Relaxed structures: ZrTiN2

Films of ZrTiN2 with (11-20) faces were cut to different thicknesses. Each has the bulk's composition, and bare surfaces. Indices refer to the conventional cell of the ordered crystal (R-3m). On the cubic axes of the simpler crystal in which Ti and Zr aren't told apart, (11-20) is of the type {110}. The in-plane lattice was held at the bulk's, and all atoms relaxed.

The (11-20) surface of ZrTiN2 (R-3m), 4.7 Å film, relaxed in PBE (Quantum ESPRESSO):
12
Lattice="5.4081 -0.0016 0 -1.8204 5.123 0 0 0 16.1397" pbc="T T F"
N 0.798 1.286 6.547
N 2.79 3.836 6.547
Zr 2.704 -0.001 6.572
Ti -0.91 2.562 6.738
Ti 0 0 8.07
N 3.654 1.267 8.07
Zr 1.794 2.561 8.07
N -0.066 3.855 8.07
Ti -0.91 2.562 9.402
Zr 2.704 -0.001 9.568
N 0.798 1.286 9.593
N 2.79 3.836 9.593

The (11-20) surface of ZrTiN2 (R-3m), 6.3 Å film, relaxed in PBE (Quantum ESPRESSO):
16
Lattice="5.4081 -0.0016 0 -1.8204 5.123 0 0 0 17.7095" pbc="T T F"
Zr 2.704 -0.001 6.557
N 0.811 1.279 6.564
N 2.777 3.843 6.564
Ti -0.91 2.562 6.781
Ti 0 0 7.93
N 3.664 1.279 8.013
Zr 1.794 2.561 8.033
N -0.076 3.843 8.013
Zr 2.704 -0.001 9.677
N 0.834 1.281 9.696
N 2.754 3.84 9.696
Ti -0.91 2.562 9.78
Ti 0 0 10.929
N 3.687 1.281 11.145
N -0.1 3.84 11.145
Zr 1.794 2.561 11.153

The (11-20) surface of ZrTiN2 (R-3m), 7.8 Å film, relaxed in PBE (Quantum ESPRESSO):
20
Lattice="5.4081 -0.0016 0 -1.8204 5.123 0 0 0 19.2793" pbc="T T F"
Zr 2.704 -0.001 6.564
N 0.809 1.276 6.563
N 2.779 3.845 6.563
Ti -0.91 2.562 6.782
Ti 0 0 7.921
N 3.667 1.284 8.039
Zr 1.794 2.561 7.986
N -0.079 3.838 8.039
Zr 2.704 -0.001 9.64
N 0.821 1.271 9.64
Ti -0.91 2.562 9.64
N 2.767 3.85 9.64
N 3.667 1.284 11.24
N -0.079 3.838 11.24
Zr 1.794 2.561 11.293
Ti 0 0 11.359
Ti -0.91 2.562 12.497
Zr 2.704 -0.001 12.715
N 0.809 1.276 12.716
N 2.779 3.845 12.716

The (11-20) surface of ZrTiN2 (R-3m), 9.4 Å film, relaxed in PBE (Quantum ESPRESSO):
24
Lattice="5.4081 -0.0016 0 -1.8204 5.123 0 0 0 20.8491" pbc="T T F"
Zr 2.704 -0.001 6.574
N 0.802 1.283 6.562
N 2.786 3.839 6.562
Ti -0.91 2.562 6.766
Ti 0 0 7.945
N 3.666 1.286 8.046
Zr 1.794 2.561 7.999
N -0.079 3.836 8.046
Zr 2.704 -0.001 9.614
Ti -0.91 2.562 9.621
N 0.826 1.257 9.654
N 2.762 3.865 9.654
Ti 0 0 11.228
N 3.672 1.303 11.195
Zr 1.794 2.561 11.235
N -0.085 3.818 11.195
Zr 2.704 -0.001 12.85
N 0.832 1.274 12.804
N 2.756 3.847 12.804
Ti -0.91 2.562 12.904
Ti 0 0 14.083
N 3.696 1.277 14.287
Zr 1.794 2.561 14.275
N -0.109 3.844 14.287
